Relaxed structures: TlCoF6

In TlCoF6, every Co atom was replaced by Sc, Mn or Ni. Each began in the structure of TlCoF6, and the atoms and the lattice relaxed within its symmetry.

TlScF6 (R-3), relaxed in r2SCAN+rVV10:
{"group": "R-3", "cell": {"a": 5.156, "c": 14.88}, "sites": [["F", "18f", 0.0083, 0.6887, 0.58], ["Sc", "3b", 0, 0, 0.5], ["Tl", "3a", 0, 0, 0]]}

TlMnF6 (R-3), spin-polarized, unstable to distortion according to a learned potential, relaxed in r2SCAN (doubtful: two programs disagree under PBEsol):
{"group": "R-3", "cell": {"a": 5.306, "c": 14.284}, "sites": [["F", "18f", 0.0271, 0.6357, 0.244], ["Mn", "3b", 0, 0, 0.5], ["Tl", "3a", 0, 0, 0]]}

TlMnF6 (R-3), spin-polarized, unstable to distortion according to a learned potential, relaxed in r2SCAN+rVV10:
{"group": "R-3", "cell": {"a": 5.092, "c": 14.4}, "sites": [["F", "18f", 0.0037, 0.3051, 0.5773], ["Mn", "3b", 0, 0, 0.5], ["Tl", "3a", 0, 0, 0]]}

TlNiF6 (R-3), spin-polarized, relaxed in PBEsol (doubtful: two programs disagree under PBEsol):
{"group": "R-3", "cell": {"a": 5.11, "c": 13.938}, "sites": [["F", "18f", 0.0033, 0.7056, 0.577], ["Ni", "3b", 0, 0, 0.5], ["Tl", "3a", 0, 0, 0]]}

TlNiF6 (R-3), spin-polarized, relaxed in r2SCAN+rVV10:
{"group": "R-3", "cell": {"a": 4.959, "c": 13.993}, "sites": [["F", "18f", 0.0127, 0.3106, 0.4229], ["Ni", "3b", 0, 0, 0.5], ["Tl", "3a", 0, 0, 0]]}

TlMnF6 (R-3), held on the lattice of TlCoF6, spin-polarized, relaxed in r2SCAN (doubtful: two programs disagree under PBEsol):
{"group": "R-3", "cell": {"a": 5.113, "c": 14.228}, "sites": [["F", "18f", 0.0256, 0.4031, 0.0934], ["Mn", "3b", 0, 0, 0.5], ["Tl", "3a", 0, 0, 0]]}

TlMnF6 (R-3), held on the lattice of TlCoF6, spin-polarized, relaxed in PBEsol (doubtful: two programs disagree under PBEsol):
{"group": "R-3", "cell": {"a": 5.195, "c": 14.174}, "sites": [["F", "18f", 0.0333, 0.4022, 0.0933], ["Mn", "3b", 0, 0, 0.5], ["Tl", "3a", 0, 0, 0]]}

TlMnF6 (R-3), held on the lattice of TlCoF6, spin-polarized, relaxed in r2SCAN+rVV10 (doubtful: the run may have ended in a false, metastable or unconverged electronic or spin state):
{"group": "R-3", "cell": {"a": 5.013, "c": 14.213}, "sites": [["F", "18f", 0.0167, 0.612, 0.0933], ["Mn", "3b", 0, 0, 0.5], ["Tl", "3a", 0, 0, 0]]}
